Relaxed structures: NiZnAs

In NiZnAs, every Zn atom was replaced by Cu, Ga or In. Each began in the structure of NiZnAs, and the atoms and the lattice relaxed within its symmetry.

NiZnAs (P4/nmm), relaxed in GAM (VASP):
{"group": "P4/nmm", "origin": 2, "cell": {"a": 3.969, "c": 5.672}, "sites": [["As", "2c", 0.25, 0.25, 0.2628], ["Ni", "2a", 0.25, 0.75, 0], ["Zn", "2c", 0.25, 0.25, 0.7206]]}

NiZnAs (P4/nmm), relaxed in HSE06 (our DFT code):
{"group": "P4/nmm", "origin": 2, "cell": {"a": 3.943, "c": 5.536}, "sites": [["As", "2c", 0.25, 0.25, 0.2558], ["Ni", "2a", 0.25, 0.75, 0], ["Zn", "2c", 0.25, 0.25, 0.7047]]}

NiCuAs (P4/nmm), relaxed in PBEsol (our DFT code):
{"group": "P4/nmm", "origin": 2, "cell": {"a": 3.708, "c": 5.678}, "sites": [["As", "2c", 0.25, 0.25, 0.2711], ["Cu", "2c", 0.25, 0.25, 0.6924], ["Ni", "2a", 0.25, 0.75, 0]]}

NiCuAs (P4/nmm), relaxed in GAM (VASP):
{"group": "P4/nmm", "origin": 2, "cell": {"a": 3.748, "c": 5.867}, "sites": [["As", "2c", 0.25, 0.25, 0.2694], ["Cu", "2c", 0.25, 0.25, 0.7049], ["Ni", "2a", 0.25, 0.75, 0]]}

NiCuAs (P4/nmm), relaxed in HSE06 (our DFT code):
{"group": "P4/nmm", "origin": 2, "cell": {"a": 3.737, "c": 5.725}, "sites": [["As", "2c", 0.25, 0.25, 0.2601], ["Cu", "2c", 0.25, 0.25, 0.684], ["Ni", "2a", 0.25, 0.75, 0]]}

NiGaAs (P4/nmm), unstable to distortion according to a learned potential, relaxed in PBEsol (our DFT code):
{"group": "P4/nmm", "origin": 2, "cell": {"a": 4.063, "c": 5.442}, "sites": [["As", "2c", 0.25, 0.25, 0.2626], ["Ga", "2c", 0.25, 0.25, 0.7245], ["Ni", "2a", 0.25, 0.75, 0]]}

NiGaAs (P4/nmm), unstable to distortion according to a learned potential, relaxed in GAM (VASP):
{"group": "P4/nmm", "origin": 2, "cell": {"a": 4.105, "c": 5.591}, "sites": [["As", "2c", 0.25, 0.25, 0.2639], ["Ga", "2c", 0.25, 0.25, 0.7348], ["Ni", "2a", 0.25, 0.75, 0]]}

NiGaAs (P4/nmm), unstable to distortion according to a learned potential, relaxed in HSE06 (our DFT code):
{"group": "P4/nmm", "origin": 2, "cell": {"a": 4.082, "c": 5.405}, "sites": [["As", "2c", 0.25, 0.25, 0.2636], ["Ga", "2c", 0.25, 0.25, 0.7259], ["Ni", "2a", 0.25, 0.75, 0]]}

NiInAs (P4/nmm), unstable to distortion according to a learned potential, relaxed in PBEsol (our DFT code):
{"group": "P4/nmm", "origin": 2, "cell": {"a": 4.202, "c": 5.856}, "sites": [["As", "2c", 0.25, 0.25, 0.2249], ["In", "2c", 0.25, 0.25, 0.694], ["Ni", "2a", 0.25, 0.75, 0]]}

NiInAs (P4/nmm), unstable to distortion according to a learned potential, relaxed in GAM (VASP):
{"group": "P4/nmm", "origin": 2, "cell": {"a": 4.286, "c": 6.015}, "sites": [["As", "2c", 0.25, 0.25, 0.2388], ["In", "2c", 0.25, 0.25, 0.7169], ["Ni", "2a", 0.25, 0.75, 0]]}

NiInAs (P4/nmm), unstable to distortion according to a learned potential, relaxed in HSE06 (our DFT code):
{"group": "P4/nmm", "origin": 2, "cell": {"a": 4.235, "c": 5.78}, "sites": [["As", "2c", 0.25, 0.25, 0.2342], ["In", "2c", 0.25, 0.25, 0.703], ["Ni", "2a", 0.25, 0.75, 0]]}

NiCuAs (P4/nmm), held on the lattice of NiZnAs, relaxed in r2SCAN (our DFT code):
{"group": "P4/nmm", "origin": 2, "cell": {"a": 3.944, "c": 5.524}, "sites": [["As", "2c", 0.25, 0.25, 0.2576], ["Cu", "2c", 0.25, 0.25, 0.7004], ["Ni", "2a", 0.25, 0.75, 0]]}

NiCuAs (P4/nmm), held on the lattice of NiZnAs, relaxed in PBEsol (our DFT code):
{"group": "P4/nmm", "origin": 2, "cell": {"a": 3.918, "c": 5.512}, "sites": [["As", "2c", 0.25, 0.25, 0.262], ["Cu", "2c", 0.25, 0.25, 0.7016], ["Ni", "2a", 0.25, 0.75, 0]]}

NiCuAs (P4/nmm), held on the lattice of NiZnAs, relaxed in GAM (VASP):
{"group": "P4/nmm", "origin": 2, "cell": {"a": 3.97, "c": 5.67}, "sites": [["As", "2c", 0.25, 0.25, 0.2584], ["Cu", "2c", 0.25, 0.25, 0.7174], ["Ni", "2a", 0.25, 0.75, 0]]}

NiCuAs (P4/nmm), held on the lattice of NiZnAs, relaxed in HSE06 (our DFT code):
{"group": "P4/nmm", "origin": 2, "cell": {"a": 3.943, "c": 5.538}, "sites": [["As", "2c", 0.25, 0.25, 0.2489], ["Cu", "2c", 0.25, 0.25, 0.6943], ["Ni", "2a", 0.25, 0.75, 0]]}
